Relaxed structures: Sc3PdCu8

One point defect at a time was put into Sc3PdCu8: Sc vacancy (next to 12 Cu, 1 Pd and 3 Sc); Pd-on-Cu antisite (site 1 of 4); Pd-on-Cu antisite (site 3 of 4). The perfect cell has 36 atoms. Its lattice was held, and the atoms relaxed.

Sc3PdCu8 (P3m1), relaxed in r2SCAN:
{"group": "P3m1", "cell": {"a": 4.918, "c": 8.082}, "sites": [["Cu", "1c", "2/3", "1/3", 0.0377], ["Cu", "1c", "2/3", "1/3", 0.5437], ["Cu", "3d", 0.0065, 0.5032, 0.7892], ["Cu", "3d", 0.3328, 0.1664, 0.2877], ["Pd", "1b", "1/3", "2/3", 0.0904], ["Sc", "1a", 0, 0, 0.6042], ["Sc", "1a", 0, 0, 0.9997], ["Sc", "1b", "1/3", "2/3", 0.4417]]}

Sc3PdCu8 (P3m1), relaxed in PBEsol:
{"group": "P3m1", "cell": {"a": 4.884, "c": 8.038}, "sites": [["Cu", "1c", "2/3", "1/3", 0.4566], ["Cu", "1c", "2/3", "1/3", 0.9621], ["Cu", "3d", 0.0063, 0.5032, 0.2107], ["Cu", "3d", 0.3323, 0.1662, 0.7125], ["Pd", "1b", "1/3", "2/3", 0.9097], ["Sc", "1a", 0, 0, 0.0009], ["Sc", "1a", 0, 0, 0.3952], ["Sc", "1b", "1/3", "2/3", 0.5578]]}

A neutral Sc vacancy (next to 12 Cu, 1 Pd and 3 Sc) in Sc3PdCu8 (P3m1), 36-atom cell, relaxed in r2SCAN:
{"group": "P31m", "cell": {"a": 8.519, "c": 8.082}, "sites": [["Cu", "3c", 0, 0.1647, 0.2002], ["Cu", "3c", 0, 0.3372, 0.9608], ["Cu", "3c", 0, 0.3482, 0.4547], ["Cu", "3c", 0, 0.5042, 0.7105], ["Cu", "6d", 0.1632, 0.3306, 0.7125], ["Cu", "6d", 0.1707, 0.5036, 0.2123], ["Pd", "1a", 0, 0, 0.9037], ["Pd", "2b", "1/3", "2/3", 0.9098], ["Sc", "2b", "1/3", "2/3", 0.5512], ["Sc", "3c", 0, 0.665, 0.0049], ["Sc", "3c", 0, 0.7028, 0.41]]}

A neutral Sc vacancy (next to 12 Cu, 1 Pd and 3 Sc) in Sc3PdCu8 (P3m1), 36-atom cell, relaxed in PBEsol:
{"group": "P31m", "cell": {"a": 8.46, "c": 8.038}, "sites": [["Cu", "3c", 0, 0.1647, 0.2011], ["Cu", "3c", 0, 0.337, 0.9607], ["Cu", "3c", 0, 0.3474, 0.4551], ["Cu", "3c", 0, 0.5041, 0.711], ["Cu", "6d", 0.1637, 0.3306, 0.7125], ["Cu", "6d", 0.1705, 0.5037, 0.2119], ["Pd", "1a", 0, 0, 0.9039], ["Pd", "2b", "1/3", "2/3", 0.9097], ["Sc", "2b", "1/3", "2/3", 0.5507], ["Sc", "3c", 0, 0.6653, 0.0049], ["Sc", "3c", 0, 0.7015, 0.4097]]}

A neutral Pd-on-Cu antisite (site 1 of 4) in Sc3PdCu8 (P3m1), 36-atom cell, relaxed in r2SCAN:
{"group": "P31m", "cell": {"a": 8.519, "c": 8.082}, "sites": [["Cu", "1a", 0, 0, 0.9594], ["Cu", "2b", "1/3", "2/3", 0.4574], ["Cu", "2b", "1/3", "2/3", 0.9631], ["Cu", "3c", 0, 0.1689, 0.7171], ["Cu", "3c", 0, 0.8275, 0.1986], ["Cu", "6d", 0.1634, 0.6656, 0.2123], ["Cu", "6d", 0.1663, 0.5004, 0.7131], ["Pd", "1a", 0, 0, 0.4517], ["Pd", "3c", 0, 0.6644, 0.9093], ["Sc", "3c", 0, 0.3331, 0.3974], ["Sc", "3c", 0, 0.3358, 0.0015], ["Sc", "3c", 0, 0.6674, 0.5598]]}

A neutral Pd-on-Cu antisite (site 1 of 4) in Sc3PdCu8 (P3m1), 36-atom cell, relaxed in PBEsol:
{"group": "P31m", "cell": {"a": 8.46, "c": 8.038}, "sites": [["Cu", "1a", 0, 0, 0.9593], ["Cu", "2b", "1/3", "2/3", 0.4577], ["Cu", "2b", "1/3", "2/3", 0.9629], ["Cu", "3c", 0, 0.1692, 0.7172], ["Cu", "3c", 0, 0.8276, 0.1988], ["Cu", "6d", 0.1634, 0.6655, 0.2122], ["Cu", "6d", 0.166, 0.5002, 0.7132], ["Pd", "1a", 0, 0, 0.4523], ["Pd", "3c", 0, 0.6646, 0.9094], ["Sc", "3c", 0, 0.3327, 0.397], ["Sc", "3c", 0, 0.3357, 0.0022], ["Sc", "3c", 0, 0.6676, 0.559]]}

A neutral Pd-on-Cu antisite (site 3 of 4) in Sc3PdCu8 (P3m1), 36-atom cell, relaxed in r2SCAN:
36
Lattice="0 0 -8.0818 7.3773 4.2593 0 0 -8.5186 0" pbc="T T T"
Sc 0.005 -8.503 -8.076
Sc 2.448 -4.271 -8.076
Sc 4.922 -0.002 -8.078
Cu 4.909 -4.282 -6.378
Cu 1.244 -2.11 -6.378
Cu 3.637 -2.147 -6.375
Cu 6.085 -2.078 -6.39
Cu 2.501 -0.053 -6.374
Cu 7.301 0.028 -6.39
Cu 3.755 2.119 -6.374
Cu 6.137 2.183 -6.375
Pd 1.178 -6.359 -6.332
Sc 0.02 -8.503 -4.889
Sc 2.455 -4.284 -4.889
Sc 4.914 0.002 -4.877
Cu 0.005 -2.829 -4.387
Cu 4.911 -2.849 -4.387
Cu 2.522 1.383 -4.36
Sc -0.001 -5.679 -3.575
Sc 2.463 -1.438 -3.57
Sc 4.936 2.845 -3.57
Cu 2.468 -5.684 -2.32
Cu 1.232 -3.559 -2.326
Cu 3.686 -3.561 -2.325
Cu 6.158 -3.547 -2.326
Cu 0.008 -1.412 -2.325
Cu 4.921 -1.423 -2.328
Cu 1.238 0.705 -2.32
Cu 3.705 0.7 -2.318
Cu 6.152 0.709 -2.328
Pd 7.342 -1.399 -0.771
Pd 4.924 -5.673 -0.739
Pd 2.456 -1.428 -0.739
Cu 0.001 -2.823 -0.315
Cu 4.904 -2.849 -0.315
Cu 2.494 1.4 -0.314

A neutral Pd-on-Cu antisite (site 3 of 4) in Sc3PdCu8 (P3m1), 36-atom cell, relaxed in PBEsol:
36
Lattice="0 0 -8.0384 7.3266 4.23 0 0 -8.46 0" pbc="T T T"
Sc 0.005 -8.442 -8.026
Sc 2.429 -4.243 -8.026
Sc 4.889 -0.002 -8.029
Cu 6.045 -2.064 -6.356
Cu 7.253 0.027 -6.356
Pd 1.174 -6.318 -6.3
Cu 4.875 -4.252 -6.345
Cu 1.236 -2.096 -6.345
Cu 3.613 -2.133 -6.343
Cu 2.484 -0.052 -6.341
Cu 3.729 2.105 -6.341
Cu 6.096 2.167 -6.343
Sc 0.018 -8.444 -4.868
Sc 2.437 -4.254 -4.868
Sc 4.881 0.002 -4.854
Cu 0.004 -2.808 -4.361
Cu 4.876 -2.829 -4.361
Cu 2.505 1.374 -4.335
Sc 0.001 -5.64 -3.564
Sc 2.446 -1.425 -3.556
Sc 4.899 2.825 -3.556
Cu 2.45 -5.642 -2.307
Cu 1.225 -3.535 -2.312
Cu 3.658 -3.536 -2.312
Cu 6.116 -3.523 -2.312
Cu 0.007 -1.4 -2.312
Cu 4.889 -1.411 -2.314
Cu 1.227 0.7 -2.307
Cu 3.681 0.695 -2.304
Cu 6.108 0.702 -2.314
Pd 7.293 -1.391 -0.762
Pd 4.89 -5.634 -0.734
Pd 2.44 -1.418 -0.734
Cu 0.001 -2.803 -0.315
Cu 4.87 -2.83 -0.315
Cu 2.476 1.391 -0.313
